Tetragonal Ba2Ga from first principles

This crystal was modelled from Ba2Al (I4/mmm) by replacing Al by Ga.

We optimised the atoms and lattice with plane-wave PBEsol, keeping the symmetry. For comparison we relaxed it with the hybrid HSE06.

Computing times, on virtual CPUs of a shared AMD EPYC server
Method | k-points | One run
PBEsol | 10×10×10 | 45 s on 1 CPU
r2SCAN | 10×10×10 | 90 s on 2 CPUs
HSE06 | 8×8×8 | 29 s on 6 CPUs
One run is the wall time to compute the 3-atom cell from scratch, at fixed geometry with those k-points, plus any analysis of its bands, orbitals and charges, which differs between methods.

The plasma energy is the unscreened one, from the bands' slopes on the Fermi surface, which was sampled on a fine grid of its own, and not on the k-mesh. It is not the plasmon's energy, which is shifted by transitions between bands. Among metals that have been measured, Drude fits to optical data mostly come within 10% of such values for simple and noble metals. They are up to about 40% lower for transition metals and their compounds, and lower still for strongly correlated ones. The mean over directions is a root mean square, and can be far from the value in any one direction: here the values in the basal plane and along c differ by a factor of up to 1.8. The resistivity is only the part that phonons cause in a perfect, ordered crystal, by the Boltzmann equation with harmonic phonons and no thermal expansion. In tests, half of 74 compounds measured 1.1 to 2 times r2SCAN's value, or 1.2 to 2.1 times PBEsol's, in part from their defects. A quarter measured more, carbides often several times as much, and a few about a third less than was computed. The mean over directions is the inverse of the mean conductivity, and is near a polycrystal's value. HSE06 tends to make a metal's bands too wide and its moments too large, so a GGA is often nearer to measurement.

Formation energy (eV/atom): PBEsol gives −0.287, HSE06 gives −0.275
Volume per atom (Å³): PBEsol gives 40.20, HSE06 gives 44.48
Resistivity from phonons at 300 K (mean over directions), in μΩ cm: PBEsol gives 35.4
Drude plasma energy (mean over directions), in eV: PBEsol gives 3.56

It has no band gap in PBEsol, and the states at the Fermi level are mainly Ga p and Ba d. It has none in HSE06 either.

At 0 K, PBEsol finds no imaginary vibration in a supercell of 81 atoms.

data_Ba2Ga
_symmetry_space_group_name_H-M 'I4/mmm'
_symmetry_Int_Tables_number 139
_cell_length_a 4.084
_cell_length_b 4.084
_cell_length_c 14.459
_cell_angle_alpha 90
_cell_angle_beta 90
_cell_angle_gamma 90
loop_
_atom_site_label
_atom_site_fract_x
_atom_site_fract_y
_atom_site_fract_z
Ga1 0 0 0
Ba1 0 0 0.3743